Computed properties of Ta5Nb5Ge6 (Cm)

The starting structure is that of Ta5Si3 (I4/mcm), with half of the Ta replaced by Nb and Si replaced by Ge in one ordered arrangement.

Structure relaxed by PBEsol in the program VASP. Relaxed separately: the machine-learned potential PET-OMat-S.

Computing times, on virtual CPUs of a shared server
Method | k-points | One run
PBEsol (VASP) | 5×5×5 | 3.3 min on 8 CPUs
PET-OMat-S | n/a | under 1 s on 1 CPU
One run is the wall time to compute the 16-atom cell from scratch, at fixed geometry with those k-points, plus any analysis of its bands, orbitals and charges, which differs between methods.

The density of states is a broadened average over interpolated bands, and can be 20% or more from the value at the Fermi level itself. The k-mesh alone can make changes of about 3% in the density of states, so its trend here is hardly resolved.

The crystal is monoclinic (Cm). Its primitive cell in POSCAR format:
Ta5Nb5Ge6
1.0
-4.6804 -4.6777 -0.0003
4.6804 -4.6777 -0.0003
0 4.6697 5.9801
Ge Nb Ta
6 5 5
Direct
0.8641 0.1357 0.0003
0.6364 0.6364 0.9998
0.3645 0.3645 0.0001
0.1357 0.8641 0.0003
0.7499 0.2497 0.5003
0.2497 0.7499 0.5003
0.3144 0.3144 0.3057
0.9917 0.9917 0.3071
0.0091 0.0091 0.6947
0.9997 0.4997 0.9996
0.4997 0.9997 0.9996
0.4925 0.8143 0.3076
0.8143 0.4925 0.3076
0.5076 0.1855 0.6931
0.6852 0.6852 0.6908
0.1855 0.5076 0.6931

Property | Method and value
Formation energy (eV/atom) | PBEsol gives −0.491, PET-OMat-S gives −0.413
Volume per atom (Å³) | PBEsol gives 16.36, PET-OMat-S gives 16.94
Bulk modulus (GPa) | PET-OMat-S gives 187
Density of states within 0.4 eV of E_F (states/eV per atom) | PBEsol gives 0.40

It has no band gap in PBEsol, and the states at the Fermi level are mainly Nb d and Ta d.

At 0 K, PET-OMat-S finds no imaginary vibration in a supercell of 64 atoms.